Relaxed structures: MnPdO4

In a sheet of MnPdO4, one O atom in 24 (next to 2 Mn and 1 Pd) was replaced by N, F or Cl. All runs used one cell of 36 atoms, in which the atoms and the in-plane lattice relaxed.

A sheet of MnPdO4, spin-polarized, relaxed in r2SCAN:
36
Lattice="-5.123 8.8054 0 -5.123 -8.8054 0 0 0 14.9738" pbc="T T F"
O -5.914 -7.338 6.534
O -3.492 -5.87 6.508
O -5.914 -4.403 6.534
O -3.492 -2.935 6.508
O -5.914 -1.468 6.534
O -8.615 0 6.508
O -3.492 0 6.508
O -5.914 1.468 6.534
O -3.492 2.935 6.508
O -5.914 4.403 6.534
O -3.492 5.87 6.508
O -5.914 7.338 6.534
Mn -5.123 -5.87 7.487
Pd -2.561 -4.403 7.487
Mn -5.123 -2.935 7.487
Pd -7.684 -1.468 7.487
Pd -2.561 -1.468 7.487
Mn -5.123 0 7.487
Mn 0 0 7.487
Pd -7.684 1.468 7.487
Pd -2.561 1.468 7.487
Mn -5.123 2.935 7.487
Pd -2.561 4.403 7.487
Mn -5.123 5.87 7.487
O -4.332 -7.338 8.44
O -4.332 -4.403 8.44
O -4.332 -1.468 8.44
O -4.332 1.468 8.44
O -4.332 4.403 8.44
O -4.332 7.338 8.44
O -6.754 -5.87 8.466
O -6.754 -2.935 8.466
O -6.754 0 8.466
O -1.631 0 8.466
O -6.754 2.935 8.466
O -6.754 5.87 8.466

A sheet of MnPdO4, spin-polarized, relaxed in PBEsol:
36
Lattice="-5.1156 8.7833 0 -5.1156 -8.7833 0 0 0 14.9738" pbc="T T F"
O -5.907 -7.319 6.539
O -3.489 -5.856 6.512
O -5.907 -4.392 6.539
O -3.489 -2.928 6.512
O -5.907 -1.464 6.539
O -8.605 0 6.512
O -3.489 0 6.512
O -5.907 1.464 6.539
O -3.489 2.928 6.512
O -5.907 4.392 6.539
O -3.489 5.856 6.512
O -5.907 7.319 6.539
Mn -5.116 -5.856 7.487
Pd -2.558 -4.392 7.487
Mn -5.116 -2.928 7.487
Pd -7.673 -1.464 7.487
Pd -2.558 -1.464 7.487
Mn -5.116 0 7.487
Mn 0 0 7.487
Pd -7.673 1.464 7.487
Pd -2.558 1.464 7.487
Mn -5.116 2.928 7.487
Pd -2.558 4.392 7.487
Mn -5.116 5.856 7.487
O -4.325 -7.319 8.434
O -4.325 -4.392 8.434
O -4.325 -1.464 8.434
O -4.325 1.464 8.434
O -4.325 4.392 8.434
O -4.325 7.319 8.434
O -6.742 -5.856 8.462
O -6.742 -2.928 8.462
O -6.742 0 8.462
O -1.627 0 8.462
O -6.742 2.928 8.462
O -6.742 5.856 8.462

A sheet of MnPdO4, spin-polarized, relaxed in HSE06:
36
Lattice="-5.0954 8.7833 0 -5.0954 -8.7833 0 0 0 14.9738" pbc="T T F"
O -5.888 -7.319 6.547
O -3.464 -5.856 6.526
O -5.888 -4.392 6.547
O -3.464 -2.928 6.526
O -5.888 -1.464 6.547
O -8.559 0 6.526
O -3.464 0 6.526
O -5.888 1.464 6.547
O -3.464 2.928 6.526
O -5.888 4.392 6.547
O -3.464 5.856 6.526
O -5.888 7.319 6.547
Mn -5.095 -5.856 7.487
Pd -2.548 -4.392 7.487
Mn -5.095 -2.928 7.487
Pd -7.643 -1.464 7.487
Pd -2.548 -1.464 7.487
Mn -5.095 0 7.487
Mn 0 0 7.487
Pd -7.643 1.464 7.487
Pd -2.548 1.464 7.487
Mn -5.095 2.928 7.487
Pd -2.548 4.392 7.487
Mn -5.095 5.856 7.487
O -4.303 -7.319 8.426
O -6.727 -5.856 8.448
O -4.303 -4.392 8.426
O -6.727 -2.928 8.448
O -4.303 -1.464 8.426
O -6.727 0 8.448
O -1.632 0 8.448
O -4.303 1.464 8.426
O -6.727 2.928 8.448
O -4.303 4.392 8.426
O -6.727 5.856 8.448
O -4.303 7.319 8.426

N substituting for O (next to 2 Mn and 1 Pd) in a sheet of MnPdO4, 1 in 24, spin-polarized, not the ground state, relaxed in r2SCAN (doubtful):
36
Lattice="-5.1295 8.8254 0 -5.1295 -8.8254 0 0 0 14.9738" pbc="T T F"
O -3.506 -5.877 6.518
O -5.928 -4.391 6.524
O -3.495 -2.94 6.505
O -5.928 -1.463 6.528
O -8.635 -0.006 6.518
O -3.484 0.004 6.516
O -5.879 1.471 6.517
O -3.484 2.938 6.516
O -5.928 4.404 6.528
O -3.495 5.882 6.505
O -5.928 7.333 6.524
O -5.927 -7.354 6.565
Mn -5.133 -5.862 7.534
Pd -7.694 -4.408 7.485
Pd -2.566 -4.411 7.485
Mn -5.135 -2.931 7.474
Pd -7.696 -1.473 7.485
Pd -2.565 -1.475 7.485
Mn -5.127 0.01 7.478
Pd -7.695 1.471 7.495
Pd -2.564 1.471 7.504
Mn -5.127 2.932 7.478
Mn -5.135 5.873 7.474
Mn -5.133 8.804 7.534
N -4.316 -7.354 8.34
O -4.342 -4.393 8.446
O -4.341 -1.469 8.432
O -4.344 1.471 8.446
O -4.341 4.411 8.432
O -4.342 7.334 8.446
O -6.769 -5.871 8.483
O -6.761 -2.937 8.46
O -6.759 -0.002 8.462
O -1.639 -0.012 8.483
O -6.759 2.944 8.462
O -6.761 5.879 8.46

N substituting for O (next to 2 Mn and 1 Pd) in a sheet of MnPdO4, 1 in 24, spin-polarized, not the ground state, relaxed in PBEsol:
36
Lattice="-5.1228 8.7854 0 -5.1228 -8.7854 0 0 0 14.9738" pbc="T T F"
O -3.504 -5.852 6.522
O -5.918 -4.379 6.53
O -3.492 -2.927 6.507
O -5.923 -1.459 6.533
O -8.626 -0.005 6.522
O -3.486 0.004 6.518
O -5.873 1.464 6.52
O -3.486 2.925 6.518
O -5.923 4.388 6.533
O -3.492 5.856 6.507
O -5.918 7.307 6.53
O -5.936 -7.321 6.566
Pd -7.682 -4.39 7.482
Pd -2.563 -4.391 7.486
Mn -5.129 -2.928 7.468
Pd -7.686 -1.466 7.486
Pd -2.559 -1.467 7.482
Mn -5.122 0.005 7.479
Pd -7.679 1.464 7.494
Pd -2.568 1.464 7.503
Mn -5.122 2.923 7.479
Mn -5.129 5.856 7.468
Mn -5.117 -5.863 7.556
Mn -10.24 0.006 7.556
N -4.318 -7.321 8.309
O -4.333 -4.383 8.444
O -4.332 -1.465 8.423
O -4.342 1.464 8.443
O -4.332 4.393 8.423
O -4.333 7.311 8.444
O -6.756 -5.849 8.48
O -6.748 -2.927 8.455
O -6.747 -0.005 8.462
O -1.634 -0.008 8.48
O -6.747 2.933 8.462
O -6.748 5.856 8.455

F substituting for O (next to 2 Mn and 1 Pd) in a sheet of MnPdO4, 1 in 24, spin-polarized, not the ground state, relaxed in r2SCAN:
36
Lattice="-5.158 8.8158 0 -5.158 -8.8158 0 0 0 14.9738" pbc="T T F"
O -5.954 -4.425 6.543
O -3.531 -2.945 6.512
O -5.966 -1.466 6.53
O -3.488 -0.002 6.51
O -5.809 1.472 6.465
O -3.488 2.947 6.51
O -5.966 4.411 6.53
O -3.531 5.89 6.512
O -5.954 7.37 6.543
O -5.946 -7.343 6.587
O -3.583 -5.882 6.568
O -8.741 0.011 6.568
Mn -5.206 -5.819 7.504
Pd -2.587 -4.415 7.493
Mn -5.161 -2.911 7.491
Pd -7.745 -1.456 7.493
Pd -2.59 -1.478 7.487
Mn -0.048 -0.052 7.504
Mn -5.149 0.023 7.456
Pd -7.73 1.472 7.485
Pd -2.58 1.472 7.503
Mn -5.149 2.922 7.456
Pd -2.59 4.423 7.487
Mn -5.161 5.856 7.491
O -4.359 -1.475 8.428
O -6.765 0.002 8.442
O -4.36 1.472 8.438
O -6.765 2.942 8.442
O -4.359 4.42 8.428
O -6.836 -5.851 8.483
O -4.377 -4.395 8.451
O -6.798 -2.92 8.458
O -1.678 -0.019 8.483
O -6.798 5.865 8.458
O -4.377 7.34 8.451
F -4.617 -7.343 8.662

F substituting for O (next to 2 Mn and 1 Pd) in a sheet of MnPdO4, 1 in 24, spin-polarized, not the ground state, relaxed in PBEsol:
36
Lattice="-5.116 8.8429 0 -5.1161 -8.8429 0 0 0 14.9738" pbc="T T F"
O -5.908 -4.436 6.533
O -3.504 -2.952 6.519
O -5.919 -1.469 6.545
O -3.51 0.015 6.513
O -5.959 1.477 6.548
O -3.51 2.939 6.513
O -5.919 4.423 6.545
O -3.504 5.906 6.519
O -5.908 7.39 6.533
O -5.876 -7.366 6.594
O -3.509 -5.904 6.56
O -8.625 0.014 6.56
Mn -5.158 -5.818 7.469
Pd -2.568 -4.419 7.498
Mn -5.123 -2.919 7.491
Pd -7.684 -1.47 7.498
Pd -2.571 -1.473 7.48
Mn -0.042 -0.071 7.469
Mn -5.116 0.002 7.484
Pd -7.66 1.477 7.521
Pd -2.561 1.477 7.492
Mn -5.116 2.952 7.484
Pd -2.571 4.427 7.48
Mn -5.124 5.873 7.491
O -4.348 -4.409 8.436
O -4.329 -1.469 8.426
O -4.337 1.477 8.421
O -4.329 4.423 8.426
O -4.348 7.363 8.436
O -6.746 -5.886 8.459
O -6.741 -2.94 8.455
O -6.735 -0.005 8.473
O -1.63 -0.003 8.459
O -6.735 2.959 8.473
O -6.741 5.894 8.455
F -4.347 -7.366 8.59

F substituting for O (next to 2 Mn and 1 Pd) in a sheet of MnPdO4, 1 in 24, spin-polarized, not the ground state, relaxed in HSE06:
36
Lattice="-5.1319 8.8007 0 -5.1319 -8.8007 0 0 0 14.9738" pbc="T T F"
O -3.503 -2.939 6.53
O -5.943 -1.465 6.542
O -3.458 -0.002 6.529
O -5.775 1.47 6.471
O -3.458 2.942 6.529
O -5.943 4.405 6.542
O -3.503 5.879 6.53
O -5.924 -7.331 6.602
O -3.559 -5.868 6.586
O -5.931 -4.419 6.557
O -8.691 0.007 6.586
O -5.931 7.359 6.557
Mn -5.181 -5.808 7.508
Pd -2.574 -4.407 7.492
Mn -5.134 -2.906 7.489
Pd -7.706 -1.454 7.492
Pd -2.578 -1.475 7.487
Mn -0.049 -0.053 7.508
Mn -5.122 0.023 7.456
Pd -7.687 1.47 7.482
Pd -2.567 1.47 7.503
Mn -5.122 2.917 7.456
Pd -2.578 4.415 7.487
Mn -5.134 5.846 7.489
O -4.348 -4.386 8.438
O -6.774 -2.916 8.438
O -4.329 -1.477 8.414
O -6.737 0 8.421
O -4.334 1.47 8.423
O -6.737 2.94 8.421
O -4.329 4.417 8.414
O -6.774 5.856 8.438
O -4.348 7.326 8.438
O -6.813 -5.84 8.466
O -1.681 -0.021 8.466
F -4.591 -7.331 8.66

Cl substituting for O (next to 2 Mn and 1 Pd) in a sheet of MnPdO4, 1 in 24, spin-polarized, not the ground state, relaxed in r2SCAN:
36
Lattice="-5.13 8.9186 0 -5.13 -8.9186 0 0 0 14.9738" pbc="T T F"
O -5.917 -4.467 6.485
O -3.509 -2.979 6.46
O -5.939 -1.482 6.493
O -3.493 0.012 6.482
O -5.984 1.486 6.528
O -3.493 2.961 6.482
O -5.939 4.455 6.493
O -3.509 5.952 6.46
O -5.917 7.44 6.485
O -5.848 -7.432 6.632
O -3.543 -5.922 6.578
O -8.673 -0.023 6.578
Mn -5.134 -2.941 7.435
Pd -2.579 -1.492 7.431
Pd -2.579 4.465 7.431
Mn -5.134 5.914 7.435
Mn -5.156 -5.835 7.468
Pd -2.569 -4.438 7.47
Pd -7.699 -1.507 7.47
Mn -5.144 -0.004 7.454
Pd -2.564 1.486 7.47
Mn -5.144 2.977 7.454
Mn -5.156 8.808 7.468
Pd -7.658 1.486 7.591
O -6.805 -5.911 8.433
O -4.361 -4.395 8.418
O -6.759 -2.987 8.41
O -4.338 -1.493 8.382
O -1.675 -0.034 8.433
O -4.355 1.486 8.387
O -4.338 4.466 8.382
O -6.759 5.96 8.41
O -4.361 7.368 8.418
O -6.7 -0.095 8.474
O -6.7 3.068 8.474
Cl -4.304 -7.432 9.124

Cl substituting for O (next to 2 Mn and 1 Pd) in a sheet of MnPdO4, 1 in 24, spin-polarized, not the ground state, relaxed in PBEsol:
36
Lattice="-5.1202 8.8854 0 -5.1202 -8.8854 0 0 0 14.9738" pbc="T T F"
O -5.906 -4.454 6.497
O -3.501 -2.975 6.475
O -5.929 -1.474 6.503
O -3.495 0.006 6.48
O -5.971 1.481 6.509
O -3.495 2.956 6.48
O -5.929 4.436 6.503
O -3.501 5.937 6.474
O -5.906 7.416 6.497
O -5.838 -7.405 6.64
O -3.517 -5.943 6.593
O -8.637 0.019 6.593
Mn -5.125 -2.928 7.441
Pd -2.574 -1.49 7.435
Mn -5.123 0.002 7.436
Mn -5.123 2.96 7.436
Pd -2.574 4.452 7.435
Mn -5.125 5.89 7.441
Mn -5.159 -5.819 7.482
Pd -2.564 -4.435 7.475
Pd -7.684 -1.489 7.475
Pd -2.558 1.481 7.467
Mn -5.159 8.781 7.482
Pd -7.654 1.481 7.572
O -6.781 -5.892 8.432
O -4.349 -4.387 8.414
O -6.744 -2.968 8.41
O -4.332 -1.479 8.376
O -1.661 -0.032 8.432
O -4.343 1.481 8.368
O -4.332 4.44 8.376
O -6.744 5.929 8.41
O -4.349 7.349 8.414
O -6.705 -0.038 8.458
O -6.705 2.999 8.458
Cl -4.299 -7.404 9.112

Cl substituting for O (next to 2 Mn and 1 Pd) in a sheet of MnPdO4, 1 in 24, spin-polarized, not the ground state, relaxed in HSE06:
36
Lattice="-5.1016 8.9049 0 -5.1016 -8.9049 0 0 0 14.9738" pbc="T T F"
O -5.897 -4.455 6.491
O -3.48 -2.966 6.475
O -5.911 -1.479 6.508
O -3.46 0.013 6.505
O -3.46 2.955 6.505
O -5.911 4.447 6.508
O -3.48 5.934 6.475
O -5.897 7.424 6.491
O -5.825 -7.421 6.637
O -3.529 -5.878 6.575
O -8.631 -0.058 6.575
O -5.954 1.484 6.561
Mn -5.105 -2.936 7.432
Pd -2.565 -1.486 7.431
Pd -2.565 4.454 7.431
Mn -5.105 5.904 7.432
Mn -5.125 -5.821 7.452
Pd -2.555 -4.427 7.467
Pd -7.657 -1.51 7.467
Mn -5.121 -0.006 7.468
Pd -2.549 1.484 7.474
Mn -5.121 2.975 7.468
Mn -5.125 8.79 7.452
Pd -7.609 1.484 7.607
O -6.777 -5.903 8.415
O -4.333 -4.388 8.399
O -6.732 -2.989 8.39
O -4.302 -1.497 8.371
O -1.675 -0.034 8.415
O -4.323 1.484 8.385
O -4.302 4.465 8.371
O -6.732 5.958 8.39
O -4.333 7.357 8.399
O -6.66 -0.137 8.475
O -6.66 3.105 8.475
Cl -4.277 -7.421 9.108
